Relaxed structures: InSiTe3

In InSiTe3, one Te atom in 18 was replaced by Li, W or Pt. All runs used one cell of 30 atoms, in which the atoms and the lattice relaxed.

Li substituting for Te in InSiTe3 (P-31m), 1 in 18, relaxed in r2SCAN+rVV10 (VASP):
30
Lattice="3.5301 -6.1924 -7.0969 -6.9661 0 -7.0495 3.5301 6.1924 -7.0969" pbc="T T T"
Si 0.488 0 -19.936
Te -2.37 -4.088 -16.157
Te 1.332 -1.986 -16.169
Te 1.332 1.986 -16.169
Te -2.37 4.088 -16.157
Te -2.371 0 -16.07
Te 4.716 0 -15.946
Si 0.026 0 -15.358
In 3.558 -2.04 -14.086
In 3.558 2.04 -14.086
Si 0.035 0 -13.045
Te -1.159 -2.092 -12.333
Te -1.159 2.092 -12.333
Te 2.393 0 -12.225
Te -2.39 0 -9.143
Te 1.129 -2.093 -8.963
Te 1.129 2.093 -8.963
Si -0.056 0 -8.246
In -3.464 -2.181 -7.369
In -3.464 2.181 -7.369
In 3.466 -2.075 -7.115
In 3.466 2.075 -7.115
Si -0.088 0 -5.925
Te 2.416 -4.15 -5.233
Te 2.324 0 -5.236
Te 2.416 4.15 -5.233
Te -1.369 -2.011 -5.148
Te -1.369 2.011 -5.148
Li -3.849 0 -4.311
Si 0.075 0 -1.011

Li substituting for Te in InSiTe3 (P-31m), 1 in 18, relaxed in rev-vdW-DF2 (VASP):
30
Lattice="3.534 -6.2272 -6.9807 -7.0078 0 -6.9509 3.534 6.2272 -6.9807" pbc="T T T"
Si 0.496 0 -19.627
Te -2.423 -4.102 -15.999
Te 1.336 -2.003 -15.951
Te 1.336 2.003 -15.951
Te -2.423 4.102 -15.999
Te -2.391 0 -15.874
Te 4.682 0 -15.701
Si 0.022 0 -15.134
In 3.548 -2.069 -13.826
In 3.548 2.069 -13.826
Si 0.023 0 -12.807
Te -1.192 -2.098 -12.077
Te -1.192 2.098 -12.077
Te 2.392 0 -11.956
Te -2.414 0 -9.082
Te 1.123 -2.109 -8.866
Te 1.123 2.109 -8.866
Si -0.072 0 -8.143
In -3.518 -2.171 -7.262
In -3.518 2.171 -7.262
In 3.477 -2.083 -7.006
In 3.477 2.083 -7.006
Si -0.107 0 -5.807
Te 2.449 -4.177 -5.098
Te 2.325 0 -5.109
Te 2.449 4.177 -5.098
Te -1.396 -2.021 -5.003
Te -1.396 2.021 -5.003
Li -3.918 0 -4.271
Si 0.065 0 -1.044

W substituting for Te in InSiTe3 (P-31m), 1 in 18, spin-polarized, relaxed in r2SCAN+rVV10 (VASP):
30
Lattice="3.332 -6.3009 -6.8046 -6.9917 0 -6.9703 3.332 6.3009 -6.8046" pbc="T T T"
Si 0.262 0 -19.148
Te -2.594 0 -15.754
Te -2.478 -4.151 -15.663
Te -2.478 4.151 -15.663
Te 4.418 0 -15.368
Si -0.133 0 -15.292
In 3.221 -2.083 -13.666
In 3.221 2.083 -13.666
In -0.684 -4.602 -13.434
In -0.684 4.602 -13.434
Si -0.117 0 -12.965
Te -1.336 -1.99 -12.071
Te -1.336 1.99 -12.071
Te 2.086 0 -11.827
Te 1.645 -4.351 -11.597
Te 1.645 4.351 -11.597
Te -2.058 -4.422 -9.426
Te -2.058 4.422 -9.426
Te 0.959 -2.043 -8.674
Te -2.573 0 -8.697
Te 0.959 2.043 -8.674
Si -0.248 0 -7.857
In 3.274 -2.088 -6.821
In 3.274 2.088 -6.821
Si -0.259 0 -5.541
Te 2.273 -4.231 -5.011
Te 2.273 4.231 -5.011
Te 2.154 0 -4.915
W -4.088 0 -4.3
Si 0.199 0 -0.941

W substituting for Te in InSiTe3 (P-31m), 1 in 18, spin-polarized, relaxed in rev-vdW-DF2 (VASP):
30
Lattice="3.3901 -6.3371 -6.7283 -6.989 0 -6.8311 3.3901 6.3371 -6.7283" pbc="T T T"
Si 0.406 0 -18.878
Te -2.441 -4.162 -15.511
Te -2.519 0 -15.544
Te -2.441 4.162 -15.511
Te 4.462 0 -15.169
Si -0.041 0 -15.077
In 3.256 -2.14 -13.45
In 3.256 2.14 -13.45
In -0.614 -4.631 -13.272
In -0.614 4.631 -13.272
Si -0.035 0 -12.735
Te -1.251 -2.015 -11.84
Te -1.251 2.015 -11.84
Te 2.178 0 -11.571
Te 1.72 -4.397 -11.38
Te 1.72 4.397 -11.38
Te -1.996 -4.459 -9.335
Te -1.996 4.459 -9.335
Te 1.016 -2.062 -8.611
Te -2.539 0 -8.641
Te 1.016 2.062 -8.611
Si -0.198 0 -7.782
In 3.338 -2.102 -6.738
In 3.338 2.102 -6.738
Si -0.208 0 -5.445
Te 2.341 -4.263 -4.909
Te 2.341 4.263 -4.909
Te 2.224 0 -4.814
W -4.019 0 -4.213
Si 0.186 0 -0.98

Pt substituting for Te in InSiTe3 (P-31m), 1 in 18, relaxed in r2SCAN+rVV10 (VASP):
30
Lattice="3.4839 -6.122 -7.2115 -6.9753 0 -7.2176 3.4839 6.122 -7.2115" pbc="T T T"
Si 0.416 0 -20.528
Te -2.391 -4.008 -16.453
Te -2.391 4.008 -16.453
Te 1.215 -2.056 -16.283
Te -2.383 0 -16.285
Te 1.215 2.056 -16.283
Te 4.581 0 -16.238
Si 0.002 0 -15.528
In 3.492 -2.029 -14.311
In 3.492 2.029 -14.311
Si 0.005 0 -13.22
Te -1.195 -2.088 -12.512
Te -1.195 2.088 -12.512
Te 2.381 0 -12.421
Te -2.388 0 -9.232
Te 1.138 -2.081 -9.041
Te 1.138 2.081 -9.041
Si -0.062 0 -8.329
In -3.613 -2.011 -7.366
In -3.613 2.011 -7.366
In 3.463 -2.04 -7.172
In 3.463 2.04 -7.172
Si -0.087 0 -6.015
Pt -4.321 0 -5.687
Te 2.477 -4.128 -5.318
Te -1.397 -1.995 -5.273
Te 2.304 0 -5.277
Te -1.397 1.995 -5.273
Te 2.477 4.128 -5.318
Si 0.034 0 -1.171

Pt substituting for Te in InSiTe3 (P-31m), 1 in 18, relaxed in rev-vdW-DF2 (VASP):
30
Lattice="3.3956 -6.1931 -7.0534 -6.9844 0 -7.149 3.3956 6.1931 -7.0534" pbc="T T T"
Si 0.571 0 -20.148
Te 1.167 -2.045 -16.041
Te -2.487 0 -16.044
Te 1.167 2.045 -16.041
Te 4.406 0 -15.82
Si -0.087 0 -15.255
In 3.364 -2.053 -13.898
In 3.364 2.053 -13.898
Si -0.087 0 -12.929
Te -4.408 -4.239 -12.27
Te -1.298 -2.107 -12.263
Te -1.298 2.107 -12.263
Te -4.408 4.239 -12.27
Te 2.254 0 -11.982
Te -2.454 0 -9.257
Te 4.357 -4.03 -9.221
Te 4.357 4.03 -9.221
Te 1.032 -2.085 -8.871
Te 1.032 2.085 -8.871
Si -0.199 0 -8.143
In -3.748 -2.124 -7.499
In -3.748 2.124 -7.499
In 3.345 -2.057 -6.991
In 3.345 2.057 -6.991
Pt -3.888 0 -5.815
Si -0.263 0 -5.806
Te -1.767 -1.893 -5.08
Te 2.167 0 -5.081
Te -1.767 1.893 -5.08
Si 0.067 0 -1.14
